Relaxed structures: BaInO3

One point defect at a time was put into BaInO3: Ba-on-In antisite; Ba vacancy. The perfect cell has 35 atoms. Its lattice was held, and the atoms relaxed.

A neutral Ba-on-In antisite in BaInO3 (Pm-3m), 35-atom cell, relaxed in r2SCAN:
{"group": "R-3", "cell": {"a": 15.78, "c": 7.305}, "sites": [["Ba", "3a", 0, 0, 0], ["Ba", "3b", 0, 0, 0.5], ["Ba", "18f", 0.049, 0.8045, 0.6694], ["In", "18f", 0.0499, 0.8083, 0.1606], ["O", "9e", 0, 0.5, 0], ["O", "18f", 0.0255, 0.9057, 0.3299], ["O", "18f", 0.0259, 0.4068, 0.3409], ["O", "18f", 0.0691, 0.2122, 0.0031]]}

A neutral Ba-on-In antisite in BaInO3 (Pm-3m), 35-atom cell, relaxed in PBEsol:
{"group": "R-3", "cell": {"a": 15.716, "c": 7.275}, "sites": [["Ba", "3a", 0, 0, 0], ["Ba", "3b", 0, 0, 0.5], ["Ba", "18f", 0.0492, 0.8039, 0.6701], ["In", "18f", 0.0499, 0.8088, 0.1613], ["O", "9e", 0, 0.5, 0], ["O", "18f", 0.0258, 0.4075, 0.342], ["O", "18f", 0.0269, 0.9078, 0.3315], ["O", "18f", 0.0684, 0.2113, 0.0037]]}

A neutral Ba vacancy in BaInO3 (Pm-3m), 35-atom cell, relaxed in r2SCAN:
{"group": "R-3", "cell": {"a": 15.78, "c": 7.305}, "sites": [["Ba", "18f", 0.0458, 0.8105, 0.1709], ["In", "3a", 0, 0, 0], ["In", "18f", 0.0468, 0.8116, 0.6646], ["O", "9d", 0, 0.5, 0.5], ["O", "18f", 0.0226, 0.8979, 0.8515], ["O", "18f", 0.0252, 0.4035, 0.8266], ["O", "18f", 0.0757, 0.2288, 0.5018]]}

A neutral Ba vacancy in BaInO3 (Pm-3m), 35-atom cell, relaxed in PBEsol:
{"group": "R-3", "cell": {"a": 15.716, "c": 7.275}, "sites": [["Ba", "18f", 0.0456, 0.8096, 0.169], ["In", "3a", 0, 0, 0], ["In", "18f", 0.0466, 0.8118, 0.6641], ["O", "9d", 0, 0.5, 0.5], ["O", "18f", 0.0196, 0.895, 0.8541], ["O", "18f", 0.0258, 0.4033, 0.8245], ["O", "18f", 0.0754, 0.231, 0.5052]]}
